Relaxed structures: Bi2S2Te

In Bi2S2Te, every Bi atom was replaced by Y, Sb or La. Each began in the structure of Bi2S2Te, and the atoms and the lattice relaxed within its symmetry.

Bi2S2Te (I4/mmm), relaxed in SCAN+rVV10 (VASP):
{"group": "I4/mmm", "cell": {"a": 4.588, "c": 13.025}, "sites": [["Bi", "4e", 0, 0, 0.3643], ["S", "4d", 0, 0.5, 0.25], ["Te", "2a", 0, 0, 0]]}

Bi2S2Te (I4/mmm), relaxed in r2SCAN+D4 (VASP):
{"group": "I4/mmm", "cell": {"a": 4.581, "c": 13.081}, "sites": [["Bi", "4e", 0, 0, 0.3635], ["S", "4d", 0, 0.5, 0.25], ["Te", "2a", 0, 0, 0]]}

Y2S2Te (I4/mmm), unstable to distortion according to a learned potential, relaxed in r2SCAN (VASP):
{"group": "I4/mmm", "cell": {"a": 4.475, "c": 13.66}, "sites": [["S", "4d", 0, 0.5, 0.25], ["Te", "2a", 0, 0, 0], ["Y", "4e", 0, 0, 0.3543]]}

Sb2S2Te (I4/mmm), unstable to distortion according to a learned potential, relaxed in r2SCAN (VASP):
{"group": "I4/mmm", "cell": {"a": 4.504, "c": 12.656}, "sites": [["S", "4d", 0, 0.5, 0.25], ["Sb", "4e", 0, 0, 0.3621], ["Te", "2a", 0, 0, 0]]}

Sb2S2Te (I4/mmm), unstable to distortion according to a learned potential, relaxed in PBEsol (VASP):
{"group": "I4/mmm", "cell": {"a": 4.461, "c": 12.358}, "sites": [["S", "4d", 0, 0.5, 0.25], ["Sb", "4e", 0, 0, 0.3653], ["Te", "2a", 0, 0, 0]]}

Sb2S2Te (I4/mmm), unstable to distortion according to a learned potential, relaxed in SCAN+rVV10 (VASP):
{"group": "I4/mmm", "cell": {"a": 4.49, "c": 12.527}, "sites": [["S", "4d", 0, 0.5, 0.25], ["Sb", "4e", 0, 0, 0.3645], ["Te", "2a", 0, 0, 0]]}

Sb2S2Te (I4/mmm), unstable to distortion according to a learned potential, relaxed in r2SCAN+D4 (VASP):
{"group": "I4/mmm", "cell": {"a": 4.484, "c": 12.554}, "sites": [["S", "4d", 0, 0.5, 0.25], ["Sb", "4e", 0, 0, 0.363], ["Te", "2a", 0, 0, 0]]}

La2S2Te (I4/mmm), unstable to distortion according to a learned potential, relaxed in r2SCAN (VASP):
{"group": "I4/mmm", "cell": {"a": 4.619, "c": 14.355}, "sites": [["La", "4e", 0, 0, 0.358], ["S", "4d", 0, 0.5, 0.25], ["Te", "2a", 0, 0, 0]]}

Y2S2Te (I4/mmm), held on the lattice of Bi2S2Te, relaxed in r2SCAN (VASP):
{"group": "I4/mmm", "cell": {"a": 4.601, "c": 13.194}, "sites": [["S", "4d", 0, 0.5, 0.25], ["Te", "2a", 0, 0, 0], ["Y", "4e", 0, 0, 0.3516]]}

Y2S2Te (I4/mmm), held on the lattice of Bi2S2Te, relaxed in PBEsol (VASP):
{"group": "I4/mmm", "cell": {"a": 4.555, "c": 12.912}, "sites": [["S", "4d", 0, 0.5, 0.25], ["Te", "2a", 0, 0, 0], ["Y", "4e", 0, 0, 0.3534]]}
